Relaxed structures: FeGeSi

Films of FeGeSi with (010) faces were cut to different thicknesses. Each has the bulk's composition, and bare surfaces. Indices refer to the conventional cell of the ordered crystal (Ima2). On the tetragonal axes of the simpler crystal in which Si and Ge aren't told apart, (010) is of the type {100}. The in-plane lattice was held at the bulk's, and all atoms relaxed.

The (010) surface of FeGeSi (Ima2), 5.7 Å film, spin-polarized, relaxed in PBEsol (GPAW):
12
Lattice="5.6847 0 0 0 4.8091 0 0 0 17.6753" pbc="T T F"
Ge 5.477 1.202 6.513
Si 3.013 3.607 6.727
Fe 1.435 0.035 7.733
Fe 1.435 2.37 7.733
Si 3.405 1.202 8.039
Ge 5.132 3.607 8.002
Si 0.563 1.202 9.636
Ge 2.29 3.607 9.673
Fe 4.277 0.035 9.942
Fe 4.277 2.37 9.942
Si 0.171 3.607 10.948
Ge 2.635 1.202 11.163

The (010) surface of FeGeSi (Ima2), 8.5 Å film, spin-polarized, relaxed in PBEsol (GPAW):
18
Lattice="5.6847 0 0 0 4.8091 0 0 0 20.5214" pbc="T T F"
Ge 5.36 1.202 6.472
Si 3.137 3.607 6.664
Fe 1.448 0.031 7.555
Fe 1.448 2.374 7.555
Si 3.4 1.202 8.174
Ge 5.153 3.607 8.164
Si 0.48 1.202 9.367
Ge 2.287 3.607 9.448
Fe 4.289 0 10.261
Fe 4.289 2.405 10.261
Ge 2.287 1.202 11.074
Si 0.48 3.607 11.154
Si 3.4 3.607 12.347
Ge 5.153 1.202 12.357
Fe 1.448 2.435 12.967
Fe 1.448 4.779 12.967
Si 3.137 1.202 13.857
Ge 5.36 3.607 14.05

The (010) surface of FeGeSi (Ima2), 11.4 Å film, spin-polarized, relaxed in PBEsol (GPAW):
24
Lattice="5.6847 0 0 0 4.8091 0 0 0 23.3676" pbc="T T F"
Ge 5.363 1.202 6.476
Si 3.128 3.607 6.643
Fe 1.451 0.03 7.565
Fe 1.451 2.375 7.565
Ge 5.153 3.607 8.146
Si 3.402 1.202 8.171
Si 0.501 1.202 9.376
Ge 2.281 3.607 9.439
Fe 4.294 2.41 10.233
Fe 4.294 4.804 10.233
Ge 2.287 1.202 11.133
Si 0.505 3.607 11.189
Ge 5.129 1.202 12.234
Si 3.347 3.607 12.178
Fe 1.451 2.41 13.134
Fe 1.451 4.804 13.134
Ge 5.123 3.607 13.928
Si 3.343 1.202 13.992
Si 0.56 1.202 15.197
Ge 2.311 3.607 15.222
Fe 4.293 0.03 15.802
Fe 4.293 2.375 15.802
Si 0.286 3.607 16.725
Ge 2.521 1.202 16.892
